Relaxed structures: WMo3S6Se2

A uniaxial stress strained WMo3S6Se2 along [010]. Positive strain is tensile. Indices refer to the conventional cell of the ordered crystal (Pm). The atoms and the rest of the lattice relaxed, so that the only stress is the imposed one.

WMo3S6Se2 (Pm), relaxed in r2SCAN+D3(BJ) (VASP):
{"group": "Pm", "cell": {"a": 5.541, "b": 3.203, "c": 12.542, "beta": 90.01}, "sites": [["Mo", "1a", 0.1695, 0, 0.2521], ["Mo", "1a", 0.8372, 0, 0.7525], ["Mo", "1b", 0.3315, 0.5, 0.7522], ["S", "1a", 0.1674, 0, 0.6293], ["S", "1a", 0.1687, 0, 0.8762], ["S", "1a", 0.8326, 0, 0.3737], ["S", "1b", 0.3319, 0.5, 0.3764], ["S", "1b", 0.3329, 0.5, 0.1289], ["S", "1b", 0.6669, 0.5, 0.8736], ["Se", "1a", 0.8323, 0, 0.1162], ["Se", "1b", 0.6677, 0.5, 0.6165], ["W", "1b", 0.6616, 0.5, 0.2525]]}

WMo3S6Se2 (Pm), -1% uniaxial strain along [010], relaxed in r2SCAN+D3(BJ) (VASP):
{"group": "Pm", "cell": {"a": 5.554, "b": 3.171, "c": 12.56, "beta": 90.01}, "sites": [["Mo", "1a", 0.1696, 0, 0.2521], ["Mo", "1a", 0.837, 0, 0.7525], ["Mo", "1b", 0.3314, 0.5, 0.7522], ["S", "1a", 0.1666, 0, 0.6292], ["S", "1a", 0.1679, 0, 0.8763], ["S", "1a", 0.8335, 0, 0.3739], ["S", "1b", 0.3327, 0.5, 0.3766], ["S", "1b", 0.3336, 0.5, 0.1287], ["S", "1b", 0.6661, 0.5, 0.8737], ["Se", "1a", 0.8331, 0, 0.1161], ["Se", "1b", 0.6669, 0.5, 0.6163], ["W", "1b", 0.6616, 0.5, 0.2525]]}

WMo3S6Se2 (Pm), -1% uniaxial strain along [010], relaxed in PBE+D3(BJ) (GPAW):
{"group": "Pm", "cell": {"a": 5.516, "b": 3.15, "c": 12.289, "beta": 90.03}, "sites": [["Mo", "1a", 0.1696, 0, 0.2521], ["Mo", "1a", 0.8367, 0, 0.7527], ["Mo", "1b", 0.3311, 0.5, 0.7523], ["S", "1a", 0.1662, 0, 0.6253], ["S", "1a", 0.1679, 0, 0.8801], ["S", "1a", 0.8346, 0, 0.378], ["S", "1b", 0.3324, 0.5, 0.3805], ["S", "1b", 0.3335, 0.5, 0.1248], ["S", "1b", 0.6655, 0.5, 0.8776], ["Se", "1a", 0.8338, 0, 0.1117], ["Se", "1b", 0.6665, 0.5, 0.6123], ["W", "1b", 0.6622, 0.5, 0.2527]]}

WMo3S6Se2 (Pm), -0.5% uniaxial strain along [010], relaxed in r2SCAN+D3(BJ) (VASP):
{"group": "Pm", "cell": {"a": 5.548, "b": 3.187, "c": 12.551, "beta": 90.01}, "sites": [["Mo", "1a", 0.1694, 0, 0.2521], ["Mo", "1a", 0.8372, 0, 0.7525], ["Mo", "1b", 0.3315, 0.5, 0.7522], ["S", "1a", 0.1671, 0, 0.6292], ["S", "1a", 0.1684, 0, 0.8762], ["S", "1a", 0.8329, 0, 0.3738], ["S", "1b", 0.3322, 0.5, 0.3765], ["S", "1b", 0.3332, 0.5, 0.1288], ["S", "1b", 0.6666, 0.5, 0.8737], ["Se", "1a", 0.8326, 0, 0.1162], ["Se", "1b", 0.6674, 0.5, 0.6164], ["W", "1b", 0.6615, 0.5, 0.2525]]}

WMo3S6Se2 (Pm), -0.5% uniaxial strain along [010], relaxed in PBE+D3(BJ) (GPAW):
{"group": "Pm", "cell": {"a": 5.51, "b": 3.166, "c": 12.281, "beta": 90.03}, "sites": [["Mo", "1a", 0.1695, 0, 0.2521], ["Mo", "1a", 0.8368, 0, 0.7527], ["Mo", "1b", 0.3312, 0.5, 0.7523], ["S", "1a", 0.1666, 0, 0.6254], ["S", "1a", 0.1684, 0, 0.88], ["S", "1a", 0.8341, 0, 0.3779], ["S", "1b", 0.3319, 0.5, 0.3804], ["S", "1b", 0.3331, 0.5, 0.1249], ["S", "1b", 0.666, 0.5, 0.8775], ["Se", "1a", 0.8333, 0, 0.1118], ["Se", "1b", 0.667, 0.5, 0.6124], ["W", "1b", 0.6621, 0.5, 0.2527]]}

WMo3S6Se2 (Pm), +0.5% uniaxial strain along [010], relaxed in r2SCAN+D3(BJ) (VASP):
{"group": "Pm", "cell": {"a": 5.535, "b": 3.219, "c": 12.533, "beta": 90.02}, "sites": [["Mo", "1a", 0.169, 0, 0.2521], ["Mo", "1a", 0.8376, 0, 0.7525], ["Mo", "1b", 0.3319, 0.5, 0.7522], ["S", "1a", 0.1682, 0, 0.6294], ["S", "1a", 0.1695, 0, 0.8761], ["S", "1a", 0.8318, 0, 0.3736], ["S", "1b", 0.3311, 0.5, 0.3764], ["S", "1b", 0.3321, 0.5, 0.129], ["S", "1b", 0.6677, 0.5, 0.8735], ["Se", "1a", 0.8315, 0, 0.1163], ["Se", "1b", 0.6685, 0.5, 0.6165], ["W", "1b", 0.6611, 0.5, 0.2525]]}

WMo3S6Se2 (Pm), +0.5% uniaxial strain along [010], relaxed in PBE+D3(BJ) (GPAW):
{"group": "Pm", "cell": {"a": 5.498, "b": 3.198, "c": 12.263, "beta": 90.03}, "sites": [["Mo", "1a", 0.1693, 0, 0.2521], ["Mo", "1a", 0.8371, 0, 0.7527], ["Mo", "1b", 0.3314, 0.5, 0.7523], ["S", "1a", 0.1676, 0, 0.6256], ["S", "1a", 0.1694, 0, 0.8798], ["S", "1a", 0.833, 0, 0.3777], ["S", "1b", 0.3309, 0.5, 0.3802], ["S", "1b", 0.3321, 0.5, 0.1251], ["S", "1b", 0.6671, 0.5, 0.8773], ["Se", "1a", 0.8323, 0, 0.112], ["Se", "1b", 0.668, 0.5, 0.6125], ["W", "1b", 0.6618, 0.5, 0.2527]]}

WMo3S6Se2 (Pm), +1% uniaxial strain along [010], relaxed in r2SCAN+D3(BJ) (VASP):
{"group": "Pm", "cell": {"a": 5.528, "b": 3.235, "c": 12.524, "beta": 90.02}, "sites": [["Mo", "1a", 0.1687, 0, 0.2521], ["Mo", "1a", 0.8379, 0, 0.7524], ["Mo", "1b", 0.3322, 0.5, 0.7522], ["S", "1a", 0.1688, 0, 0.6295], ["S", "1a", 0.1702, 0, 0.8761], ["S", "1a", 0.8311, 0, 0.3735], ["S", "1b", 0.3305, 0.5, 0.3763], ["S", "1b", 0.3315, 0.5, 0.129], ["S", "1b", 0.6683, 0.5, 0.8734], ["Se", "1a", 0.8308, 0, 0.1163], ["Se", "1b", 0.6691, 0.5, 0.6166], ["W", "1b", 0.6609, 0.5, 0.2525]]}

WMo3S6Se2 (Pm), +1% uniaxial strain along [010], relaxed in PBE+D3(BJ) (GPAW):
{"group": "Pm", "cell": {"a": 5.492, "b": 3.213, "c": 12.255, "beta": 90.03}, "sites": [["Mo", "1a", 0.1691, 0, 0.2521], ["Mo", "1a", 0.8372, 0, 0.7527], ["Mo", "1b", 0.3316, 0.5, 0.7523], ["S", "1a", 0.1682, 0, 0.6257], ["S", "1a", 0.17, 0, 0.8798], ["S", "1a", 0.8324, 0, 0.3776], ["S", "1b", 0.3304, 0.5, 0.3801], ["S", "1b", 0.3316, 0.5, 0.1252], ["S", "1b", 0.6676, 0.5, 0.8772], ["Se", "1a", 0.8317, 0, 0.1121], ["Se", "1b", 0.6685, 0.5, 0.6126], ["W", "1b", 0.6617, 0.5, 0.2527]]}

WMo3S6Se2 (Pm), +1% uniaxial strain along [010], other dimensions held, relaxed in r2SCAN+D3(BJ) (VASP):
{"group": "Pm", "cell": {"a": 5.541, "b": 3.235, "c": 12.541, "beta": 90.01}, "sites": [["Mo", "1a", 0.1683, 0, 0.2521], ["Mo", "1a", 0.8384, 0, 0.7524], ["Mo", "1b", 0.3326, 0.5, 0.7522], ["S", "1a", 0.1692, 0, 0.6297], ["S", "1a", 0.1705, 0, 0.8758], ["S", "1a", 0.8307, 0, 0.3733], ["S", "1b", 0.3302, 0.5, 0.3761], ["S", "1b", 0.3312, 0.5, 0.1293], ["S", "1b", 0.6687, 0.5, 0.8732], ["Se", "1a", 0.8305, 0, 0.1166], ["Se", "1b", 0.6694, 0.5, 0.6169], ["W", "1b", 0.6603, 0.5, 0.2524]]}

WMo3S6Se2 (Pm), +1% uniaxial strain along [010], other dimensions held, relaxed in PBE+D3(BJ) (GPAW):
{"group": "Pm", "cell": {"a": 5.504, "b": 3.213, "c": 12.272, "beta": 90.03}, "sites": [["Mo", "1a", 0.1692, 0, 0.2521], ["Mo", "1a", 0.8372, 0, 0.7527], ["Mo", "1b", 0.3315, 0.5, 0.7523], ["S", "1a", 0.168, 0, 0.626], ["S", "1a", 0.1698, 0, 0.8795], ["S", "1a", 0.8326, 0, 0.3773], ["S", "1b", 0.3307, 0.5, 0.3799], ["S", "1b", 0.3318, 0.5, 0.1255], ["S", "1b", 0.6674, 0.5, 0.8769], ["Se", "1a", 0.8319, 0, 0.1123], ["Se", "1b", 0.6683, 0.5, 0.6129], ["W", "1b", 0.6617, 0.5, 0.2527]]}
